Relaxed structures: SiC

In SiC, a fraction x of the C atoms was replaced by Ge. Every composition used one cell of 8 atoms with 4 of these sites, and the atoms and the lattice relaxed.

Si2GeC (P-4m2), relaxed in PBE (VASP):
{"group": "P-4m2", "cell": {"a": 3.463, "c": 5.11}, "sites": [["C", "1c", 0.5, 0.5, 0.5], ["Ge", "1a", 0, 0, 0], ["Si", "2g", 0, 0.5, 0.3034]]}
